Relaxed structures: Lu2V2O7

Hydrostatic pressure was applied to Lu2V2O7. The atoms and the lattice relaxed at each pressure.

Lu2V2O7 (Fd-3m), at 3 GPa, spin-polarized, relaxed in r2SCAN:
{"group": "Fd-3m", "origin": 2, "cell": {"a": 9.855}, "sites": [["Lu", "16d", 0, 0, 0.5], ["O", "8b", 0.125, 0.125, 0.625], ["O", "48f", 0.0822, 0.375, 0.375], ["V", "16c", 0, 0, 0]]}

Lu2V2O7 (Fd-3m), at 3 GPa, spin-polarized, relaxed in PBEsol:
{"group": "Fd-3m", "origin": 2, "cell": {"a": 9.813}, "sites": [["Lu", "16c", 0, 0, 0], ["O", "8a", 0.125, 0.125, 0.125], ["O", "48f", 0.0807, 0.375, 0.875], ["V", "16d", 0, 0, 0.5]]}

Lu2V2O7 (Fd-3m), at 3 GPa, spin-polarized, relaxed in HSE06:
{"group": "Fd-3m", "origin": 2, "cell": {"a": 9.849}, "sites": [["Lu", "16d", 0, 0, 0.5], ["O", "8b", 0.125, 0.125, 0.625], ["O", "48f", 0.081, 0.375, 0.375], ["V", "16c", 0, 0, 0]]}

Lu2V2O7 (Fd-3m), at 6 GPa, spin-polarized, relaxed in r2SCAN:
{"group": "Fd-3m", "origin": 2, "cell": {"a": 9.814}, "sites": [["Lu", "16d", 0, 0, 0.5], ["O", "8b", 0.125, 0.125, 0.625], ["O", "48f", 0.0825, 0.375, 0.375], ["V", "16c", 0, 0, 0]]}

Lu2V2O7 (Fd-3m), at 6 GPa, spin-polarized, relaxed in HSE06:
{"group": "Fd-3m", "origin": 2, "cell": {"a": 9.808}, "sites": [["Lu", "16d", 0, 0, 0.5], ["O", "8b", 0.125, 0.125, 0.625], ["O", "48f", 0.0813, 0.375, 0.375], ["V", "16c", 0, 0, 0]]}

Lu2V2O7 (Fd-3m), at 9 GPa, spin-polarized, relaxed in r2SCAN:
{"group": "Fd-3m", "origin": 2, "cell": {"a": 9.775}, "sites": [["Lu", "16c", 0, 0, 0], ["O", "8a", 0.125, 0.125, 0.125], ["O", "48f", 0.0827, 0.375, 0.875], ["V", "16d", 0, 0, 0.5]]}

Lu2V2O7 (Fd-3m), at 9 GPa, spin-polarized, relaxed in PBEsol:
{"group": "Fd-3m", "origin": 2, "cell": {"a": 9.73}, "sites": [["Lu", "16d", 0, 0, 0.5], ["O", "8b", 0.125, 0.125, 0.625], ["O", "48f", 0.0816, 0.375, 0.375], ["V", "16c", 0, 0, 0]]}

Lu2V2O7 (Fd-3m), at 9 GPa, spin-polarized, relaxed in HSE06:
{"group": "Fd-3m", "origin": 2, "cell": {"a": 9.769}, "sites": [["Lu", "16c", 0, 0, 0], ["O", "8a", 0.125, 0.125, 0.125], ["O", "48f", 0.0815, 0.375, 0.875], ["V", "16d", 0, 0, 0.5]]}

Lu2V2O7 (Fd-3m), at 12 GPa, spin-polarized, relaxed in r2SCAN:
{"group": "Fd-3m", "origin": 2, "cell": {"a": 9.738}, "sites": [["Lu", "16d", 0, 0, 0.5], ["O", "8b", 0.125, 0.125, 0.625], ["O", "48f", 0.0829, 0.375, 0.375], ["V", "16c", 0, 0, 0]]}

Lu2V2O7 (Fd-3m), at 12 GPa, spin-polarized, relaxed in PBEsol:
{"group": "Fd-3m", "origin": 2, "cell": {"a": 9.692}, "sites": [["Lu", "16d", 0, 0, 0.5], ["O", "8b", 0.125, 0.125, 0.625], ["O", "48f", 0.0819, 0.375, 0.375], ["V", "16c", 0, 0, 0]]}

Lu2V2O7 (Fd-3m), at 12 GPa, spin-polarized, relaxed in HSE06:
{"group": "Fd-3m", "origin": 2, "cell": {"a": 9.732}, "sites": [["Lu", "16d", 0, 0, 0.5], ["O", "8b", 0.125, 0.125, 0.625], ["O", "48f", 0.0818, 0.375, 0.375], ["V", "16c", 0, 0, 0]]}
